Relaxed structures: TiTaW2

In TiTaW2, every W atom was replaced by Nb or Mo. Each began in the structure of TiTaW2, and the atoms and the lattice relaxed within its symmetry.

TiTaW2 (F-43m), relaxed in vdW-DF3-opt2 (Quantum ESPRESSO):
{"group": "F-43m", "cell": {"a": 6.383}, "sites": [["Ta", "4c", 0.25, 0.25, 0.25], ["Ti", "4a", 0, 0, 0], ["W", "4b", 0, 0, 0.5], ["W", "4d", 0.25, 0.25, 0.75]]}

TiTaW2 (F-43m), relaxed in LDA (ABINIT):
{"group": "F-43m", "cell": {"a": 6.297}, "sites": [["Ta", "4c", 0.25, 0.25, 0.25], ["Ti", "4a", 0, 0, 0], ["W", "4b", 0, 0, 0.5], ["W", "4d", 0.25, 0.25, 0.75]]}

TiTaW2 (F-43m), relaxed in TPSS (VASP):
{"group": "F-43m", "cell": {"a": 6.374}, "sites": [["Ta", "4c", 0.25, 0.25, 0.25], ["Ti", "4a", 0, 0, 0], ["W", "4b", 0, 0, 0.5], ["W", "4d", 0.25, 0.25, 0.75]]}

TiTaNb2 (F-43m), relaxed in PBEsol (VASP):
{"group": "F-43m", "cell": {"a": 6.506}, "sites": [["Nb", "4b", 0, 0, 0.5], ["Nb", "4d", 0.25, 0.25, 0.75], ["Ta", "4c", 0.25, 0.25, 0.25], ["Ti", "4a", 0, 0, 0]]}

TiTaNb2 (F-43m), relaxed in vdW-DF3-opt2 (Quantum ESPRESSO):
{"group": "F-43m", "cell": {"a": 6.54}, "sites": [["Nb", "4b", 0, 0, 0.5], ["Nb", "4d", 0.25, 0.25, 0.75], ["Ta", "4c", 0.25, 0.25, 0.25], ["Ti", "4a", 0, 0, 0]]}

TiTaNb2 (F-43m), relaxed in LDA (ABINIT):
{"group": "F-43m", "cell": {"a": 6.451}, "sites": [["Nb", "4b", 0, 0, 0.5], ["Nb", "4d", 0.25, 0.25, 0.75], ["Ta", "4c", 0.25, 0.25, 0.25], ["Ti", "4a", 0, 0, 0]]}

TiTaNb2 (F-43m), relaxed in TPSS (VASP):
{"group": "F-43m", "cell": {"a": 6.567}, "sites": [["Nb", "4b", 0, 0, 0.5], ["Nb", "4d", 0.25, 0.25, 0.75], ["Ta", "4c", 0.25, 0.25, 0.25], ["Ti", "4a", 0, 0, 0]]}

TiTaMo2 (F-43m), relaxed in PBEsol (VASP):
{"group": "F-43m", "cell": {"a": 6.329}, "sites": [["Mo", "4b", 0, 0, 0.5], ["Mo", "4d", 0.25, 0.25, 0.75], ["Ta", "4c", 0.25, 0.25, 0.25], ["Ti", "4a", 0, 0, 0]]}

TiTaMo2 (F-43m), relaxed in vdW-DF3-opt2 (Quantum ESPRESSO):
{"group": "F-43m", "cell": {"a": 6.359}, "sites": [["Mo", "4b", 0, 0, 0.5], ["Mo", "4d", 0.25, 0.25, 0.75], ["Ta", "4c", 0.25, 0.25, 0.25], ["Ti", "4a", 0, 0, 0]]}

TiTaMo2 (F-43m), relaxed in LDA (ABINIT):
{"group": "F-43m", "cell": {"a": 6.276}, "sites": [["Mo", "4b", 0, 0, 0.5], ["Mo", "4d", 0.25, 0.25, 0.75], ["Ta", "4c", 0.25, 0.25, 0.25], ["Ti", "4a", 0, 0, 0]]}

TiTaMo2 (F-43m), relaxed in TPSS (VASP):
{"group": "F-43m", "cell": {"a": 6.369}, "sites": [["Mo", "4b", 0, 0, 0.5], ["Mo", "4d", 0.25, 0.25, 0.75], ["Ta", "4c", 0.25, 0.25, 0.25], ["Ti", "4a", 0, 0, 0]]}

TiTaNb2 (F-43m), held on the lattice of TiTaW2, relaxed in r2SCAN (VASP):
{"group": "F-43m", "cell": {"a": 6.404}, "sites": [["Nb", "4b", 0, 0, 0.5], ["Nb", "4d", 0.25, 0.25, 0.75], ["Ta", "4c", 0.25, 0.25, 0.25], ["Ti", "4a", 0, 0, 0]]}

TiTaNb2 (F-43m), held on the lattice of TiTaW2, relaxed in PBEsol (VASP):
{"group": "F-43m", "cell": {"a": 6.356}, "sites": [["Nb", "4b", 0, 0, 0.5], ["Nb", "4d", 0.25, 0.25, 0.75], ["Ta", "4c", 0.25, 0.25, 0.25], ["Ti", "4a", 0, 0, 0]]}

TiTaNb2 (F-43m), held on the lattice of TiTaW2, relaxed in vdW-DF3-opt2 (Quantum ESPRESSO):
{"group": "F-43m", "cell": {"a": 6.383}, "sites": [["Nb", "4b", 0, 0, 0.5], ["Nb", "4d", 0.25, 0.25, 0.75], ["Ta", "4c", 0.25, 0.25, 0.25], ["Ti", "4a", 0, 0, 0]]}

TiTaNb2 (F-43m), held on the lattice of TiTaW2, relaxed in LDA (ABINIT):
{"group": "F-43m", "cell": {"a": 6.297}, "sites": [["Nb", "4b", 0, 0, 0.5], ["Nb", "4d", 0.25, 0.25, 0.75], ["Ta", "4c", 0.25, 0.25, 0.25], ["Ti", "4a", 0, 0, 0]]}

TiTaNb2 (F-43m), held on the lattice of TiTaW2, relaxed in TPSS (VASP):
{"group": "F-43m", "cell": {"a": 6.374}, "sites": [["Nb", "4b", 0, 0, 0.5], ["Nb", "4d", 0.25, 0.25, 0.75], ["Ta", "4c", 0.25, 0.25, 0.25], ["Ti", "4a", 0, 0, 0]]}
